Relaxed structures: GaAlAsSb

In GaAlAsSb, a fraction x of the Ga atoms was replaced by In. Every composition used one cell of 8 atoms with 2 of these sites, and the atoms and the lattice relaxed.

InGaAl2As2Sb2 (Fmm2), relaxed in PBE (VASP):
{"group": "Fmm2", "cell": {"a": 8.593, "b": 8.637, "c": 12.138}, "sites": [["Al", "8b", 0.25, 0.25, 0.2591], ["As", "8c", 0, 0.238, 0.3698], ["Ga", "4a", 0, 0, 0.4906], ["In", "4a", 0, 0, 0.9918], ["Sb", "8d", 0.2381, 0, 0.63]]}
